Computed properties of ZrTa2 (Fmmm)

ZrTa2 was built from ZrNb2 (Fmmm; itself made from Nb by substitution) by replacing Nb by Ta.

We optimised the atoms and lattice with plane-wave PBE, keeping the symmetry. We then ran r2SCAN+SOC on the result. For comparison we relaxed it with the machine-learned potential PET-OMAD-S.

Computing times, on virtual CPUs of a shared Intel Xeon (Granite Rapids) server
Method | k-points | One run
PBE | 15×15×15 | 1.7 min on 1 CPU
r2SCAN+SOC | 15×15×15 | 5.8 min on 2 CPUs
PET-OMAD-S | n/a | under 1 s on 1 CPU
One run is the wall time to compute the 3-atom cell from scratch, at fixed geometry with those k-points, plus any analysis of its bands, orbitals and charges, which differs between methods.

The density of states is a broadened average over interpolated bands, and can be 20% or more from the value at the Fermi level itself. The Fermi velocity is from interpolated bands, which at times puts it 10 to 20% too low.

The crystal is orthorhombic (Fmmm). Its primitive cell in extended XYZ format, in Å:
3
Lattice="0 2.4025 7.2524 1.6904 0 7.2524 1.6904 2.4025 0" pbc="T T T"
Zr 1.69 2.402 7.252
Ta 1.69 2.402 11.988
Ta 1.69 2.402 2.517

Property | PBE | r2SCAN+SOC | PET-OMAD-S
Formation energy (eV/atom) | 0.108 | n/a | 0.082
Volume per atom (Å³) | 19.64 | n/a | 18.81
Bulk modulus (GPa) | 144 | n/a | 135
Density of states at E_F (states/eV per atom) | 1.62 | 1.45 | n/a
Shear modulus (GPa) | 41 | n/a | 22
Debye temperature from elasticity (K) | 224 | n/a | 164
Highest phonon at Γ (cm⁻¹) | 140 | n/a | 135
Mean Fermi velocity (10⁵ m/s) | 4.0 | 4.0 | n/a

It has no band gap in PBE, and the states at the Fermi level are mainly Ta d and Zr d.

At 0 K, PBE finds no imaginary vibration at the zone centre. In PBE it is unstable against its elements.